Relaxed structures: Fe4PtNi3

In Fe4PtNi3, one Ni atom in 12 (site 1 of 3) was replaced by Mn, Zn or Pd. All runs used one cell of 32 atoms, in which the atoms and the lattice relaxed.

Fe4PtNi3 (P4/mmm), spin-polarized, relaxed in r2SCAN:
{"group": "P4/mmm", "cell": {"a": 3.627, "c": 7.226}, "sites": [["Fe", "4i", 0, 0.5, 0.2605], ["Ni", "1b", 0, 0, 0.5], ["Ni", "1c", 0.5, 0.5, 0], ["Ni", "1d", 0.5, 0.5, 0.5], ["Pt", "1a", 0, 0, 0]]}

Fe4PtNi3 (P4/mmm), spin-polarized, relaxed in r2SCAN+rVV10:
{"group": "P4/mmm", "cell": {"a": 3.614, "c": 7.201}, "sites": [["Fe", "4i", 0, 0.5, 0.2605], ["Ni", "1b", 0, 0, 0.5], ["Ni", "1c", 0.5, 0.5, 0], ["Ni", "1d", 0.5, 0.5, 0.5], ["Pt", "1a", 0, 0, 0]]}

Mn substituting for Ni (site 1 of 3) in Fe4PtNi3 (P4/mmm), 1 in 12, spin-polarized, relaxed in r2SCAN:
{"group": "I4/mmm", "cell": {"a": 7.281, "c": 14.519}, "sites": [["Fe", "16n", 0, 0.2448, 0.1202], ["Fe", "16n", 0, 0.2593, 0.3779], ["Mn", "2b", 0, 0, 0.5], ["Ni", "2a", 0, 0, 0], ["Ni", "4c", 0, 0.5, 0], ["Ni", "4d", 0, 0.5, 0.25], ["Ni", "4e", 0, 0, 0.2576], ["Ni", "8h", 0.2485, 0.2485, 0], ["Pt", "8f", 0.25, 0.25, 0.25]]}

Mn substituting for Ni (site 1 of 3) in Fe4PtNi3 (P4/mmm), 1 in 12, spin-polarized, relaxed in PBEsol (doubtful):
{"group": "I4/mmm", "cell": {"a": 7.128, "c": 14.44}, "sites": [["Fe", "16n", 0, 0.2497, 0.3797], ["Fe", "16n", 0, 0.2506, 0.1199], ["Mn", "2b", 0, 0, 0.5], ["Ni", "2a", 0, 0, 0], ["Ni", "4c", 0, 0.5, 0], ["Ni", "4d", 0, 0.5, 0.25], ["Ni", "4e", 0, 0, 0.2503], ["Ni", "8h", 0.2496, 0.2496, 0.5], ["Pt", "8f", 0.25, 0.25, 0.25]]}

Mn substituting for Ni (site 1 of 3) in Fe4PtNi3 (P4/mmm), 1 in 12, spin-polarized, relaxed in r2SCAN+rVV10:
{"group": "I4/mmm", "cell": {"a": 7.255, "c": 14.464}, "sites": [["Fe", "16n", 0, 0.2448, 0.1202], ["Fe", "16n", 0, 0.2592, 0.378], ["Mn", "2b", 0, 0, 0.5], ["Ni", "2a", 0, 0, 0], ["Ni", "4c", 0, 0.5, 0], ["Ni", "4d", 0, 0.5, 0.25], ["Ni", "4e", 0, 0, 0.2577], ["Ni", "8h", 0.2485, 0.2485, 0], ["Pt", "8f", 0.25, 0.25, 0.25]]}

Zn substituting for Ni (site 1 of 3) in Fe4PtNi3 (P4/mmm), 1 in 12, spin-polarized, relaxed in r2SCAN:
{"group": "I4/mmm", "cell": {"a": 7.251, "c": 14.578}, "sites": [["Fe", "16n", 0, 0.2482, 0.1203], ["Fe", "16n", 0, 0.2547, 0.3785], ["Ni", "2a", 0, 0, 0], ["Ni", "4c", 0, 0.5, 0], ["Ni", "4d", 0, 0.5, 0.25], ["Ni", "4e", 0, 0, 0.253], ["Ni", "8h", 0.2493, 0.2493, 0], ["Pt", "8f", 0.25, 0.25, 0.25], ["Zn", "2b", 0, 0, 0.5]]}

Zn substituting for Ni (site 1 of 3) in Fe4PtNi3 (P4/mmm), 1 in 12, spin-polarized, relaxed in PBEsol:
{"group": "I4/mmm", "cell": {"a": 7.156, "c": 14.442}, "sites": [["Fe", "16n", 0, 0.2492, 0.1202], ["Fe", "16n", 0, 0.2536, 0.3788], ["Ni", "2a", 0, 0, 0], ["Ni", "4c", 0, 0.5, 0], ["Ni", "4d", 0, 0.5, 0.25], ["Ni", "4e", 0, 0, 0.251], ["Ni", "8h", 0.2481, 0.2481, 0], ["Pt", "8f", 0.25, 0.25, 0.25], ["Zn", "2b", 0, 0, 0.5]]}

Zn substituting for Ni (site 1 of 3) in Fe4PtNi3 (P4/mmm), 1 in 12, spin-polarized, relaxed in r2SCAN+rVV10:
{"group": "I4/mmm", "cell": {"a": 7.223, "c": 14.527}, "sites": [["Fe", "16n", 0, 0.2483, 0.1203], ["Fe", "16n", 0, 0.2545, 0.3786], ["Ni", "2a", 0, 0, 0], ["Ni", "4c", 0, 0.5, 0], ["Ni", "4d", 0, 0.5, 0.25], ["Ni", "4e", 0, 0, 0.2529], ["Ni", "8h", 0.2493, 0.2493, 0], ["Pt", "8f", 0.25, 0.25, 0.25], ["Zn", "2b", 0, 0, 0.5]]}

Pd substituting for Ni (site 1 of 3) in Fe4PtNi3 (P4/mmm), 1 in 12, spin-polarized, relaxed in r2SCAN:
{"group": "I4/mmm", "cell": {"a": 7.284, "c": 14.538}, "sites": [["Fe", "16n", 0, 0.2469, 0.1203], ["Fe", "16n", 0, 0.258, 0.3781], ["Ni", "2a", 0, 0, 0], ["Ni", "4c", 0, 0.5, 0], ["Ni", "4d", 0, 0.5, 0.25], ["Ni", "4e", 0, 0, 0.253], ["Ni", "8h", 0.2468, 0.2468, 0], ["Pd", "2b", 0, 0, 0.5], ["Pt", "8f", 0.25, 0.25, 0.25]]}

Pd substituting for Ni (site 1 of 3) in Fe4PtNi3 (P4/mmm), 1 in 12, spin-polarized, relaxed in PBEsol:
{"group": "I4/mmm", "cell": {"a": 7.18, "c": 14.448}, "sites": [["Fe", "16n", 0, 0.2484, 0.1203], ["Fe", "16n", 0, 0.2566, 0.378], ["Ni", "2a", 0, 0, 0], ["Ni", "4c", 0, 0.5, 0], ["Ni", "4d", 0, 0.5, 0.25], ["Ni", "4e", 0, 0, 0.2512], ["Ni", "8h", 0.2465, 0.2465, 0], ["Pd", "2b", 0, 0, 0.5], ["Pt", "8f", 0.25, 0.25, 0.25]]}

Pd substituting for Ni (site 1 of 3) in Fe4PtNi3 (P4/mmm), 1 in 12, spin-polarized, relaxed in r2SCAN+rVV10:
{"group": "I4/mmm", "cell": {"a": 7.255, "c": 14.49}, "sites": [["Fe", "16n", 0, 0.247, 0.1202], ["Fe", "16n", 0, 0.2579, 0.3782], ["Ni", "2a", 0, 0, 0], ["Ni", "4c", 0, 0.5, 0], ["Ni", "4d", 0, 0.5, 0.25], ["Ni", "4e", 0, 0, 0.2529], ["Ni", "8h", 0.2468, 0.2468, 0], ["Pd", "2b", 0, 0, 0.5], ["Pt", "8f", 0.25, 0.25, 0.25]]}
